Crystal record: K2PNO6 (Pm)

The starting structure is that of KNO3 (P2_1/m), with half of the N replaced by P in one ordered arrangement.

How was it computed?
Structure relaxed by PBEsol in the program ABINIT. Also run on that structure: the hybrid HSE06@PBE (GPAW). Relaxed separately: the machine-learned potential MACE-MPA-0.

Computing times, on virtual CPUs of a shared server
Method | k-points | One run
PBEsol (ABINIT) | 6×5×4 | 4.5 min on 16 CPUs
HSE06@PBE (GPAW) | 4×3×2 | not given
MACE-MPA-0 | n/a | under 1 s on 1 CPU
One run is the wall time to compute the 10-atom cell from scratch, at fixed geometry with those k-points, plus any analysis of its bands, orbitals and charges, which differs between methods.

A machine-learned potential finds that this structure, once disturbed, distorts and gains at least 9 meV per atom. The formation energy's elemental references include orthorhombic P.

Where are the atoms?
The crystal is monoclinic (Pm). Its primitive cell in extended XYZ format, in Å:
10
Lattice="-4.5356 0 -0.0001 0 -5.6266 0 2.5938 0 6.7203" pbc="T T T"
N -1.508 0 5.098
O -0.996 -4.099 1.146
O -0.996 -1.527 1.146
O 0.729 -2.813 2.554
O -2.477 0 4.299
O -1.03 -4.535 5.509
O -1.03 -1.091 5.509
P -0.447 -2.813 1.643
K -3.136 0 1.539
K 1.186 -2.813 5.157

N has 3 O at 1.26 Å.

What does the calculation predict?
Property | Method and value
Band gap (eV) | PBEsol gives 3.04, HSE06@PBE gives 5.19
Formation energy (eV/atom) | PBEsol gives −1.563, MACE-MPA-0 gives −1.678
Volume per atom (Å³) | PBEsol gives 17.15, MACE-MPA-0 gives 18.91

In PBEsol the gap is indirect; the valence edge is mainly O p.

What is known of its stability?
At 0 K, MACE-MPA-0 finds it unstable, with imaginary vibration at the zone centre (down to 37i cm⁻¹).